Tetragonal CaMg2Y3 from first principles

The starting structure is a calculated one from the Alexandria database (agm005776310).

Structure relaxed by r2SCAN in our DFT code. Also run on that structure: the hybrid HSE06 (our DFT code). Relaxed separately: PBEsol (our DFT code) and the machine-learned potential PET-OMAD-S.

Computing times, on virtual CPUs of a shared Intel Xeon server
Method | k-points | One run
r2SCAN (our DFT code) | 10×10×3 | 2.9 min on 1 CPU
PBEsol (our DFT code) | 10×10×3 | 74 s on 1 CPU
r2SCAN-L (VASP) | 10×10×3 | not given
r2SCAN+SOC (our DFT code) | 10×10×3 | 2.5 min on 1 CPU
HSE06 (our DFT code) | 10×10×3 | 1.7 min on 6 CPUs
PET-OMAD-S | n/a | under 1 s on 1 CPU
One run is the wall time to compute the 6-atom cell from scratch, at fixed geometry with those k-points, plus any analysis of its bands, orbitals and charges, which differs between methods.

HSE06 tends to make a metal's bands too wide and its moments too large, so a GGA is often nearer to measurement. The density of states is a broadened average over interpolated bands, and can be 20% or more from the value at the Fermi level itself.

Property | r2SCAN | HSE06 | PBEsol | PET-OMAD-S
Formation energy (eV/atom) | −0.038 | n/a | −0.017 | −0.016
Volume per atom (Å³) | 31.11 | n/a | 29.41 | 29.48
Bulk modulus (GPa) | n/a | n/a | 34 | 32
Density of states at E_F (states/eV per atom) | 1.17 | 0.82 | 1.31 | n/a
Shear modulus (GPa) | n/a | n/a | 20 | 18
Debye temperature from elasticity (K) | n/a | n/a | 263 | 251
Highest phonon at Γ (cm⁻¹) | n/a | n/a | 232 | 235

It has no band gap in r2SCAN, and the states at the Fermi level are mainly Y d. It has none in HSE06 either.

At 0 K, PBEsol finds no imaginary vibration at the zone centre.

The crystal is tetragonal (P4/mmm). Its primitive cell in POSCAR format:
CaMg2Y3
1.0
3.7941 0 0
0 3.7941 0
0 0 12.9651
Mg Ca Y
2 1 3
Direct
0 0 0.3548
0 0 0.6452
0 0 0
0.5 0.5 0.5
0.5 0.5 0.2099
0.5 0.5 0.7901